Crystal record: CuScF2Br2 (P4mm)

CuScF2Br2 was built from CuAlF2Cl2 (P4mm; itself made from PbFCl by substitution) by replacing Al by In, then replacing In by Sc, then replacing Cl by Br.

PBE+D3(BJ): plane-wave DFT (VASP), gave the structure

Computing times, on virtual CPUs of a shared server
Method | k-points | One run
PBE+D3(BJ) (VASP) | 10×10×4 | 5.1 min on 1 CPU
One run is the wall time to compute the 6-atom cell from scratch, at fixed geometry with those k-points, plus any analysis of its bands, orbitals and charges, which differs between methods.

A machine-learned potential finds that this structure, once disturbed, distorts and gains at least 118 meV per atom. The density of states is a broadened average over interpolated bands, and can be 20% or more from the value at the Fermi level itself. The formation energy's elemental references include the Br2 molecule.

The crystal is tetragonal, P4mm (No. 99), with a = 3.644 Å, c = 8.358 Å. Its sites are F 2c (0, 1/2, 0.946); Sc 1a (0, 0, 0.847); Br 1b (1/2, 1/2, 0.641), 1a (0, 0, 0.290); Cu 1b (1/2, 1/2, 0.331).

Property | PBE+D3(BJ)
Formation energy (eV/atom) | −2.125
Volume per atom (Å³) | 18.50
Density of states at E_F (states/eV per atom) | 0.16

It has no band gap in PBE+D3(BJ), and the states at the Fermi level are mainly Sc d and Cu d.